Relaxed structures: WMoTe4

Sheets with different numbers of (001) layers were taken from layered WMoTe4, stacked as in the bulk. Indices refer to the conventional cell of the ordered crystal (Pmn21). Each sheet stands free in vacuum, and its atoms and in-plane lattice relaxed.

WMoTe4 (Pmn21), relaxed in rev-vdW-DF2 (CP2K):
{"group": "Pmn2_1", "cell": {"a": 3.549, "b": 6.335, "c": 14.297}, "sites": [["Mo", "2a", 0, 0.0584, 0.0154], ["Te", "2a", 0, 0.1913, 0.4049], ["Te", "2a", 0, 0.316, 0.8601], ["Te", "2a", 0, 0.6595, 0.1099], ["Te", "2a", 0, 0.8429, 0.6551], ["W", "2a", 0, 0.5887, 0.4999]]}

A sheet of WMoTe4 (Pmn21), 1 layer, relaxed in rev-vdW-DF2 (CP2K):
6
Lattice="3.5212 0 0 0 6.3272 0 0 0 17.1547" pbc="T T F"
Te 0 4.446 6.469
Te 1.761 1.337 7.086
W 1.761 3.836 8.471
Mo 0 6.081 8.683
Te 0 2.264 10.065
Te 1.761 5.459 10.682

A sheet of WMoTe4 (Pmn21), 2 layers, relaxed in rev-vdW-DF2 (CP2K):
12
Lattice="3.5335 0 0 0 6.3291 0 0 0 23.851" pbc="T T F"
Te 0 4.414 6.23
Te 1.767 1.296 6.845
W 1.767 3.805 8.227
Mo 0 6.045 8.448
Te 0 2.235 9.805
Te 1.767 5.414 10.447
Te 1.767 1.922 13.403
Te 0 5.031 14.039
W 0 2.526 15.406
Mo 1.767 0.284 15.621
Te 1.767 4.098 17.001
Te 0 0.905 17.617
